Relaxed structures: K2NiBr5

In K2NiBr5, one Br atom in 20 (5-fold site) was replaced by S, Se or Te. All runs used one cell of 32 atoms, in which the atoms and the lattice relaxed.

K2NiBr5 (I4mm), spin-polarized, relaxed in r2SCAN:
{"group": "I4mm", "cell": {"a": 7.51, "c": 9.155}, "sites": [["Br", "2a", 0, 0, 0.9552], ["Br", "8c", 0.2221, 0.2221, 0.2547], ["K", "4b", 0, 0.5, 0.0006], ["Ni", "2a", 0, 0, 0.2195]]}

S substituting for Br (5-fold site) in K2NiBr5 (I4mm), 1 in 20, spin-polarized, relaxed in r2SCAN:
32
Lattice="7.3927 -7.3927 -0.0868 7.6177 7.6177 0 0.0602 7.5575 9.2824" pbc="T T T"
K 3.553 -0.105 0.068
K 7.722 4.065 0.068
Br 7.679 7.557 0.27
Br 7.459 0.159 0.351
Br 9.511 -1.894 1.941
Br 2.099 2.174 2.107
Br 12.894 2.342 2.085
Br 5.443 5.518 2.107
Br 5.437 2.181 2.236
Br 5.299 -1.969 2.435
Br 9.587 2.319 2.435
Ni 3.773 3.845 2.427
Ni 11.262 3.974 2.483
Br 9.605 5.63 2.708
K 7.658 -3.445 4.325
K 11.062 -0.04 4.325
K 3.656 0.275 4.588
K 7.343 3.962 4.588
Br 3.707 3.911 4.858
Br 12.665 2.57 5.657
Br 9.093 1.878 6.727
Br 13.357 6.143 6.727
Br 1.679 5.938 6.776
Br 5.792 6.133 6.76
Br 9.103 9.444 6.76
Br 5.746 1.871 6.852
Br 9.195 6.041 6.875
Ni 7.416 0.202 7.047
Ni 7.508 7.728 7.236
S 5.989 9.247 7.752
K 7.377 3.959 9.141
K 11.276 7.858 9.141

S substituting for Br (5-fold site) in K2NiBr5 (I4mm), 1 in 20, spin-polarized, relaxed in PBEsol:
32
Lattice="7.2879 -7.2879 -0.0901 7.5108 7.5108 0 0.0567 7.4541 9.0975" pbc="T T T"
K 3.502 -0.081 0.031
K 7.592 4.009 0.031
Br 7.561 7.461 0.323
Br 7.349 0.162 0.367
Br 9.36 -1.849 1.915
Br 12.708 2.314 2.008
Br 2.057 2.15 2.083
Br 5.361 5.454 2.083
Br 5.354 2.157 2.168
Br 5.219 -1.955 2.337
Br 9.466 2.292 2.337
Ni 3.71 3.801 2.388
Ni 11.106 3.916 2.39
Br 9.485 5.537 2.625
K 7.527 -3.4 4.255
K 10.911 -0.016 4.255
K 3.622 0.271 4.489
K 7.24 3.889 4.489
Br 3.656 3.854 4.801
Br 12.419 2.602 5.565
Br 8.965 1.849 6.624
Br 5.718 6.031 6.636
Br 13.173 6.057 6.624
Br 8.991 9.303 6.636
Br 5.662 1.849 6.702
Br 1.663 5.848 6.664
Br 9.074 5.947 6.695
Ni 7.31 0.201 6.916
Ni 7.415 7.607 7.071
S 5.929 9.093 7.628
K 7.292 3.911 8.926
K 11.11 7.729 8.926

Se substituting for Br (5-fold site) in K2NiBr5 (I4mm), 1 in 20, spin-polarized, relaxed in r2SCAN:
32
Lattice="7.3967 -7.3967 -0.1319 7.6567 7.6567 0 0.0507 7.606 9.3045" pbc="T T T"
K 3.48 -0.147 0.097
K 7.803 4.177 0.097
Br 7.455 0.202 0.316
Br 7.718 7.596 0.285
Br 9.513 -1.856 1.925
Br 12.917 2.397 1.945
Br 2.102 2.209 2.113
Br 5.447 5.555 2.113
Br 5.437 2.219 2.231
Br 5.298 -1.964 2.396
Br 9.621 2.359 2.396
Ni 3.774 3.883 2.431
Ni 11.299 4.014 2.442
Br 9.645 5.668 2.738
K 7.641 -3.44 4.31
K 11.097 0.016 4.31
K 3.667 0.282 4.584
K 7.375 3.989 4.584
Br 3.714 3.943 4.862
Br 12.575 2.738 5.555
Br 9.103 1.902 6.722
Br 5.843 6.171 6.73
Br 13.411 6.211 6.722
Br 9.142 9.471 6.73
Br 5.759 1.897 6.813
Br 1.69 5.967 6.805
Br 9.268 6.045 6.903
Ni 7.427 0.23 7.032
Ni 7.573 7.741 7.217
Se 5.969 9.345 7.83
K 7.393 4.003 9.106
K 11.311 7.92 9.106

Se substituting for Br (5-fold site) in K2NiBr5 (I4mm), 1 in 20, spin-polarized, relaxed in PBEsol:
32
Lattice="7.286 -7.286 -0.1295 7.5487 7.5487 0 0.0531 7.4956 9.1116" pbc="T T T"
K 3.437 -0.13 0.064
K 7.679 4.112 0.064
Br 7.344 0.205 0.329
Br 7.61 7.487 0.341
Br 9.357 -1.808 1.908
Br 12.736 2.361 1.868
Br 2.061 2.183 2.089
Br 5.354 2.195 2.138
Br 5.366 5.488 2.089
Br 5.223 -1.957 2.307
Br 9.505 2.325 2.307
Ni 3.713 3.836 2.387
Ni 11.15 3.947 2.367
Br 9.532 5.565 2.677
K 7.509 -3.393 4.244
K 10.942 0.04 4.244
K 3.638 0.283 4.488
K 7.265 3.911 4.488
Br 3.674 3.875 4.8
Br 12.313 2.784 5.421
Br 8.977 1.872 6.618
Br 5.76 6.072 6.614
Br 13.226 6.12 6.618
Br 9.025 9.337 6.614
Br 5.677 1.872 6.682
Br 1.68 5.869 6.679
Br 9.131 5.967 6.703
Ni 7.323 0.226 6.905
Ni 7.464 7.633 7.045
Se 5.886 9.211 7.661
K 7.314 3.967 8.895
K 11.131 7.784 8.895

Te substituting for Br (5-fold site) in K2NiBr5 (I4mm), 1 in 20, spin-polarized, relaxed in r2SCAN:
32
Lattice="7.3911 -7.3911 -0.1661 7.7267 7.7267 0 0.0676 7.6591 9.3535" pbc="T T T"
K 3.373 -0.206 0.162
K 7.933 4.353 0.162
Br 7.495 0.231 0.3
Br 7.76 7.694 0.288
Br 12.941 2.512 1.776
Br 9.533 -1.806 1.929
Br 2.125 2.254 2.123
Br 5.472 5.602 2.123
Br 5.465 2.262 2.244
Br 5.287 -1.944 2.388
Br 9.671 2.44 2.388
Ni 3.8 3.926 2.444
Ni 11.351 4.102 2.415
Br 9.699 5.755 2.787
K 7.653 -3.395 4.32
K 11.122 0.074 4.32
K 3.678 0.285 4.611
K 7.442 4.049 4.611
Br 3.745 3.982 4.872
Br 12.557 2.896 5.387
Br 9.139 1.937 6.747
Br 5.921 6.241 6.728
Br 13.516 6.314 6.747
Br 9.212 9.532 6.728
Br 5.797 1.93 6.771
Br 1.736 5.991 6.883
Ni 7.458 0.268 7.045
Br 9.396 6.057 6.962
Ni 7.677 7.776 7.24
Te 5.934 9.52 7.929
K 7.445 4.076 9.095
K 11.377 8.008 9.095

Te substituting for Br (5-fold site) in K2NiBr5 (I4mm), 1 in 20, spin-polarized, relaxed in PBEsol:
32
Lattice="7.2766 -7.2766 -0.1524 7.6111 7.6111 0 0.0749 7.5362 9.1434" pbc="T T T"
K 3.343 -0.201 0.127
K 7.812 4.269 0.127
Br 7.386 0.225 0.32
Br 7.656 7.567 0.35
Br 12.775 2.448 1.728
Br 9.376 -1.765 1.914
Br 2.086 2.217 2.104
Br 5.381 2.23 2.118
Br 5.394 5.525 2.104
Br 5.224 -1.953 2.29
Br 9.564 2.387 2.29
Ni 3.742 3.869 2.394
Ni 11.212 4.01 2.354
Br 9.597 5.626 2.735
K 7.521 -3.353 4.252
K 10.964 0.091 4.252
K 3.648 0.291 4.514
K 7.32 3.963 4.514
Br 3.715 3.896 4.808
Br 12.272 2.95 5.229
Br 9.008 1.905 6.64
Br 5.818 6.144 6.623
Br 13.317 6.214 6.64
Br 9.078 9.404 6.623
Br 5.709 1.902 6.664
Br 1.721 5.89 6.721
Br 9.227 5.996 6.729
Ni 7.351 0.26 6.917
Ni 7.542 7.681 7.067
Te 5.832 9.39 7.722
K 7.368 4.039 8.89
K 11.183 7.854 8.89
